Relaxed structures: Sr2CoReO6

One point defect at a time was put into Sr2CoReO6: O vacancy (site 2 of 3); Co-on-Sr antisite; Re vacancy. The perfect cell has 40 atoms. Its lattice was held, and the atoms relaxed.

A neutral O vacancy (site 2 of 3) in Sr2CoReO6 (P21/c), 40-atom cell, spin-polarized, not the ground state, relaxed in r2SCAN (doubtful):
39
Lattice="5.5915 5.5625 0.0002 -5.5915 5.5625 -0.0002 0.0052 5.5625 7.847" pbc="T T T"
Co 5.572 5.586 0.037
O -1.331 7.074 0.037
Re 2.811 8.339 0.063
O -4.072 6.904 0.182
O 1.509 6.9 0.17
O 1.343 9.629 0.267
O -2.682 8.513 1.827
Sr 0.097 2.798 1.865
Sr 2.683 5.498 1.897
Sr -2.722 5.558 1.945
O 3.056 8.324 1.946
O -0.13 5.43 2.027
Sr -0.043 8.264 1.98
O -0.415 11.288 2.128
O -4.234 6.927 3.686
O 1.358 6.891 3.727
O 1.407 4.208 3.863
Re 0.029 5.519 3.931
Co 2.878 8.274 3.917
Co -2.795 8.35 3.921
O 1.375 9.799 3.863
Re 0.027 11.121 3.9
O -1.363 6.875 3.984
O -1.313 9.748 4.123
O 4.305 9.719 4.13
O -0.054 11.47 5.705
O 0.236 5.612 5.827
O 2.76 8.132 5.89
Sr 0.019 8.282 5.861
Sr -2.797 11.048 5.925
Sr 2.819 11.205 5.892
O -3.021 8.322 6.016
Sr 0.037 14.018 6.002
O 4.083 9.801 7.627
O -1.335 7.075 7.685
O 1.352 9.631 7.685
O -1.506 9.789 7.698
Re 2.816 8.333 7.78
Co -0.011 11.146 7.799

A neutral O vacancy (site 2 of 3) in Sr2CoReO6 (P21/c), 40-atom cell, spin-polarized, not the ground state, relaxed in PBEsol (doubtful):
39
Lattice="5.5507 5.5163 0.0005 -5.5507 5.5163 -0.0005 0.0056 5.5163 7.7979" pbc="T T T"
Co 5.528 5.525 0.03
Re 2.793 8.254 0.064
O 1.319 1.529 0.158
O 1.329 7.038 0.223
O -4.001 4.195 0.303
Sr 0.064 2.853 1.913
Sr 2.697 5.504 1.884
O -2.581 8.324 1.851
Sr -0.029 8.301 1.944
O -0.216 5.456 2.009
Sr -2.735 5.619 1.959
O 3.097 8.158 1.954
O -0.346 11.142 2.044
O 1.462 4.279 3.74
O 1.267 6.947 3.708
O -4.379 7.045 3.74
O 1.475 9.81 3.738
Re 0.024 5.501 3.908
Co 2.85 8.194 3.88
Co -2.767 8.279 3.909
Re 0.036 11.027 3.875
O -1.428 6.777 4.058
O 4.322 9.569 4.094
O -1.322 9.697 4.089
O 0.274 5.528 5.802
O 2.66 8.12 5.827
Sr 2.794 10.982 5.818
O 0.08 11.216 5.751
Sr -0.005 8.168 5.857
Sr -2.758 10.918 5.901
Sr 0.052 13.794 5.878
O -3.038 8.317 5.962
O -1.315 9.488 7.643
O 4.004 12.324 7.566
O -1.329 15.027 7.599
Re 2.79 8.253 7.736
Co -0.003 11.045 7.747
O -1.536 12.323 7.718
O 1.54 9.714 7.773

A neutral Co-on-Sr antisite in Sr2CoReO6 (P21/c), 40-atom cell, spin-polarized, not the ground state, relaxed in r2SCAN (doubtful):
40
Lattice="5.5915 5.5625 0.0002 -5.5915 5.5625 -0.0002 0.0052 5.5625 7.847" pbc="T T T"
Re -2.713 2.793 0.022
Re 2.762 2.84 0.025
O 1.61 4.349 0.043
Co -0.006 5.539 0.019
O -3.996 4.257 0.292
O 1.21 1.692 0.392
O 1.45 7.169 0.359
Co -0.172 1.935 1.83
O 3.499 8.251 1.877
O -2.524 8.489 1.869
Sr 2.699 5.609 1.98
Sr -2.769 5.678 1.974
Sr -0.018 8.451 1.956
O -0.393 11.033 2.015
O -0.203 5.543 2.056
O -4.496 7.135 3.441
O 1.243 7.06 3.692
O 1.446 9.961 3.73
O 1.469 4.381 3.859
Re 0.003 5.556 3.892
Co -2.859 8.365 3.903
Co 2.852 8.354 3.9
O -1.466 6.826 4.03
Re -0.024 11.136 3.951
O -1.469 12.331 4.142
O 4.32 9.744 4.184
O -1.227 9.666 4.256
O 0.27 5.684 5.791
O 0.358 11.332 5.822
Sr -0.007 13.842 5.836
Sr -0.009 8.245 5.898
Sr -2.797 11.05 5.901
Sr 2.849 11.103 5.886
O 2.508 8.236 6.013
O -3.12 8.303 5.97
O -1.394 9.633 7.528
O -1.495 6.886 7.603
O -1.304 15.105 7.575
O -1.603 12.431 7.775
Co 0.023 16.634 7.805

A neutral Co-on-Sr antisite in Sr2CoReO6 (P21/c), 40-atom cell, spin-polarized, not the ground state, relaxed in PBEsol:
40
Lattice="5.5507 5.5163 0.0005 -5.5507 5.5163 -0.0005 0.0056 5.5163 7.7979" pbc="T T T"
Co -0.001 5.494 0.026
Co 5.524 5.509 0.003
Re 2.737 2.823 0.055
O 1.617 4.324 0.057
O -3.92 4.229 0.312
O 1.37 7.131 0.315
O 1.207 1.687 0.438
O 3.478 8.126 1.818
Co -0.145 1.909 1.862
O -2.491 8.423 1.912
Sr -0.004 8.384 1.949
O -0.205 5.483 2.009
Sr 2.663 5.6 1.958
Sr -2.741 5.655 1.987
O -0.38 10.944 1.999
O -4.462 7.072 3.441
O 1.212 7.01 3.666
O 1.465 9.868 3.699
O 1.479 4.345 3.821
Re 0.007 5.49 3.86
Co -2.81 8.319 3.882
Co 2.827 8.273 3.89
Re -0.035 11.058 3.925
O -1.451 6.759 4.037
O 4.295 9.638 4.148
O -1.498 12.238 4.135
O -1.198 9.591 4.185
O 0.283 5.603 5.789
Sr 0.004 8.145 5.838
Sr 2.83 10.941 5.814
O 0.354 11.219 5.767
Sr -0.016 13.732 5.835
O -3.092 8.259 5.914
Sr -2.792 10.981 5.873
O 2.478 8.183 5.962
O -1.336 9.559 7.453
O 4.007 12.324 7.471
O -1.288 14.987 7.547
O -1.63 12.334 7.718
Re -2.686 8.294 7.79

A neutral Re vacancy in Sr2CoReO6 (P21/c), 40-atom cell, spin-polarized, not the ground state, relaxed in r2SCAN:
{"group": "P-1", "cell": {"a": 7.887, "b": 7.887, "c": 9.619, "alpha": 114.04, "beta": 114.1, "gamma": 90.3}, "sites": [["Co", "1a", 0, 0, 0], ["Co", "1e", 0.5, 0.5, 0], ["Co", "2i", 0.2612, 0.7642, 0.5192], ["O", "2i", 0.0045, 0.7313, 0.5343], ["O", "2i", 0.0287, 0.2354, 0.022], ["O", "2i", 0.1401, 0.6648, 0.2914], ["O", "2i", 0.1485, 0.0981, 0.2655], ["O", "2i", 0.2274, 0.0377, 0.5432], ["O", "2i", 0.248, 0.9573, 0.9618], ["O", "2i", 0.2789, 0.4722, 0.4814], ["O", "2i", 0.2805, 0.5185, 0.0128], ["O", "2i", 0.3447, 0.4018, 0.7355], ["O", "2i", 0.4231, 0.8542, 0.7622], ["O", "2i", 0.4641, 0.2175, 0.9676], ["O", "2i", 0.4854, 0.2144, 0.514], ["Re", "1d", 0.5, 0, 0], ["Re", "2i", 0.2451, 0.2474, 0.5003], ["Sr", "2i", 0.0951, 0.6029, 0.765], ["Sr", "2i", 0.1106, 0.1577, 0.7769], ["Sr", "2i", 0.3501, 0.8526, 0.2284], ["Sr", "2i", 0.3588, 0.4023, 0.2374]]}

A neutral Re vacancy in Sr2CoReO6 (P21/c), 40-atom cell, spin-polarized, not the ground state, relaxed in PBEsol (doubtful):
{"group": "P-1", "cell": {"a": 7.826, "b": 7.826, "c": 9.552, "alpha": 113.99, "beta": 114.05, "gamma": 90.36}, "sites": [["Co", "1a", 0, 0, 0], ["Co", "1e", 0.5, 0.5, 0], ["Co", "2i", 0.2627, 0.7579, 0.5172], ["O", "2i", 0.0017, 0.7293, 0.5243], ["O", "2i", 0.0105, 0.2316, 0.0097], ["O", "2i", 0.1364, 0.6541, 0.2873], ["O", "2i", 0.1457, 0.1126, 0.2587], ["O", "2i", 0.2263, 0.0239, 0.5247], ["O", "2i", 0.2463, 0.98, 0.9748], ["O", "2i", 0.2767, 0.5061, 0.0073], ["O", "2i", 0.2794, 0.4835, 0.4897], ["O", "2i", 0.3564, 0.3923, 0.7408], ["O", "2i", 0.404, 0.8604, 0.7603], ["O", "2i", 0.4837, 0.2296, 0.9765], ["O", "2i", 0.4924, 0.2201, 0.5099], ["Re", "1d", 0.5, 0, 0], ["Re", "2i", 0.2482, 0.2489, 0.4998], ["Sr", "2i", 0.1054, 0.6083, 0.7658], ["Sr", "2i", 0.1136, 0.1551, 0.7709], ["Sr", "2i", 0.3438, 0.8477, 0.2291], ["Sr", "2i", 0.351, 0.3932, 0.2343]]}
